Relaxed structures: As2Te3

In As2Te3, a fraction x of the As atoms was replaced by P. Every composition used one cell of 10 atoms with 4 of these sites, and the atoms and the lattice relaxed.

As2Te3 (C2/m), relaxed in r2SCAN+D3(BJ) (our DFT code):
{"group": "C2/m", "cell": {"a": 7.002, "b": 4.036, "c": 10.254, "beta": 103.02}, "sites": [["As", "4i", 0.1056, 0.5, 0.8159], ["Te", "2a", 0, 0, 0], ["Te", "4i", 0.2203, 0, 0.6567]]}

As2Te3 (C2/m), relaxed in rVV10 (our DFT code):
{"group": "C2/m", "cell": {"a": 7.205, "b": 4.157, "c": 10.185, "beta": 103.43}, "sites": [["As", "4i", 0.1038, 0.5, 0.8091], ["Te", "2a", 0, 0, 0], ["Te", "4i", 0.2175, 0, 0.6467]]}

As2Te3 (C2/m), relaxed in LDA (VASP):
{"group": "C2/m", "cell": {"a": 6.975, "b": 4.023, "c": 9.785, "beta": 103.55}, "sites": [["As", "4i", 0.1042, 0.5, 0.81], ["Te", "2a", 0, 0, 0], ["Te", "4i", 0.2161, 0, 0.6425]]}

As2Te3 (C2/m), relaxed in HSE06+D3(BJ) (our DFT code):
{"group": "C2/m", "cell": {"a": 6.903, "b": 3.984, "c": 9.719, "beta": 103.78}, "sites": [["As", "4i", 0.1026, 0.5, 0.8088], ["Te", "2a", 0, 0, 0], ["Te", "4i", 0.2133, 0, 0.6418]]}

As2Te3 (C2/m), relaxed in PBEsol+D3 (SIESTA):
{"group": "C2/m", "cell": {"a": 7.072, "b": 4.079, "c": 9.725, "beta": 103.85}, "sites": [["As", "4i", 0.1029, 0.5, 0.8067], ["Te", "2a", 0, 0, 0], ["Te", "4i", 0.214, 0, 0.6362]]}

As3PTe6 (Pm), relaxed in HSE06+D3(BJ) (our DFT code) (doubtful: the cells may differ in a second way, such as a distortion that only some of them made, so their differences needn't come from the stated change):
{"group": "Pm", "cell": {"a": 6.858, "b": 3.949, "c": 9.716, "beta": 103.26}, "sites": [["As", "1a", 0.4062, 0, 0.2122], ["As", "1a", 0.6173, 0, 0.8235], ["As", "1b", 0.8786, 0.5, 0.1691], ["P", "1b", 0.0869, 0.5, 0.7909], ["Te", "1a", 0.0052, 0, 0.9907], ["Te", "1a", 0.2112, 0, 0.6479], ["Te", "1a", 0.7897, 0, 0.353], ["Te", "1b", 0.2836, 0.5, 0.3675], ["Te", "1b", 0.4958, 0.5, 0.0006], ["Te", "1b", 0.7253, 0.5, 0.6446]]}

AsPTe3 (P2/m), relaxed in rVV10 (our DFT code):
{"group": "P2/m", "cell": {"a": 7.09, "b": 4.083, "c": 10.124, "beta": 103.3}, "sites": [["As", "2m", 0.3939, 0, 0.1894], ["P", "2n", 0.1029, 0.5, 0.8133], ["Te", "1a", 0, 0, 0], ["Te", "1e", 0.5, 0.5, 0], ["Te", "2m", 0.209, 0, 0.6558], ["Te", "2n", 0.27, 0.5, 0.3529]]}

AsPTe3 (P2/m), relaxed in LDA (VASP):
{"group": "P2/m", "cell": {"a": 6.86, "b": 3.947, "c": 9.745, "beta": 103.39}, "sites": [["As", "2m", 0.3937, 0, 0.1899], ["P", "2n", 0.1048, 0.5, 0.817], ["Te", "1a", 0, 0, 0], ["Te", "1e", 0.5, 0.5, 0], ["Te", "2m", 0.2072, 0, 0.6536], ["Te", "2n", 0.27, 0.5, 0.3572]]}

AsPTe3 (P2/m), relaxed in HSE06+D3(BJ) (our DFT code):
{"group": "P2/m", "cell": {"a": 6.791, "b": 3.91, "c": 9.639, "beta": 103.75}, "sites": [["As", "2m", 0.3953, 0, 0.1905], ["P", "2n", 0.1018, 0.5, 0.8142], ["Te", "1a", 0, 0, 0], ["Te", "1e", 0.5, 0.5, 0], ["Te", "2m", 0.2043, 0, 0.6524], ["Te", "2n", 0.2741, 0.5, 0.3588]]}

AsPTe3 (P2/m), relaxed in PBEsol+D3 (SIESTA):
{"group": "P2/m", "cell": {"a": 6.94, "b": 3.989, "c": 9.709, "beta": 103.72}, "sites": [["As", "2m", 0.395, 0, 0.1938], ["P", "2n", 0.1043, 0.5, 0.8156], ["Te", "1a", 0, 0, 0], ["Te", "1e", 0.5, 0.5, 0], ["Te", "2m", 0.2053, 0, 0.6495], ["Te", "2n", 0.2748, 0.5, 0.3649]]}

AsP3Te6 (Pm), relaxed in rVV10 (our DFT code) (doubtful: the cells may differ in a second way, such as a distortion that only some of them made, so their differences needn't come from the stated change):
{"group": "Pm", "cell": {"a": 7.103, "b": 4.063, "c": 10.148, "beta": 101.41}, "sites": [["As", "1b", 0.8644, 0.5, 0.1649], ["P", "1a", 0.4137, 0, 0.229], ["P", "1a", 0.6462, 0, 0.8447], ["P", "1b", 0.0874, 0.5, 0.7632], ["Te", "1a", 0.2206, 0, 0.6323], ["Te", "1a", 0.7653, 0, 0.3535], ["Te", "1a", 0.9954, 0, 0.9898], ["Te", "1b", 0.2771, 0.5, 0.3592], ["Te", "1b", 0.5018, 0.5, 0.0022], ["Te", "1b", 0.728, 0.5, 0.6612]]}

AsP3Te6 (Pm), relaxed in HSE06+D3(BJ) (our DFT code) (doubtful: the cells may differ in a second way, such as a distortion that only some of them made, so their differences needn't come from the stated change):
{"group": "Pm", "cell": {"a": 6.752, "b": 3.878, "c": 9.654, "beta": 102.81}, "sites": [["As", "1b", 0.8804, 0.5, 0.1715], ["P", "1a", 0.4143, 0, 0.2078], ["P", "1a", 0.6332, 0, 0.8389], ["P", "1b", 0.0895, 0.5, 0.7814], ["Te", "1a", 0.0008, 0, 0.9897], ["Te", "1a", 0.2147, 0, 0.6389], ["Te", "1a", 0.7742, 0, 0.3577], ["Te", "1b", 0.2844, 0.5, 0.3534], ["Te", "1b", 0.4934, 0.5, 0.0014], ["Te", "1b", 0.7151, 0.5, 0.6593]]}

P2Te3 (C2/m), relaxed in rVV10 (our DFT code):
{"group": "C2/m", "cell": {"a": 6.946, "b": 4.005, "c": 10.07, "beta": 102.99}, "sites": [["P", "4i", 0.106, 0.5, 0.8159], ["Te", "2a", 0, 0, 0], ["Te", "4i", 0.2213, 0, 0.6564]]}

P2Te3 (C2/m), relaxed in HSE06+D3(BJ) (our DFT code):
{"group": "C2/m", "cell": {"a": 6.652, "b": 3.839, "c": 9.582, "beta": 103.82}, "sites": [["P", "4i", 0.1022, 0.5, 0.8158], ["Te", "2a", 0, 0, 0], ["Te", "4i", 0.213, 0, 0.652]]}

P2Te3 (C2/m), relaxed in PBEsol+D3 (SIESTA):
{"group": "C2/m", "cell": {"a": 6.775, "b": 3.904, "c": 9.713, "beta": 102.9}, "sites": [["P", "4i", 0.1079, 0.5, 0.8164], ["Te", "2a", 0, 0, 0], ["Te", "4i", 0.2213, 0, 0.65]]}
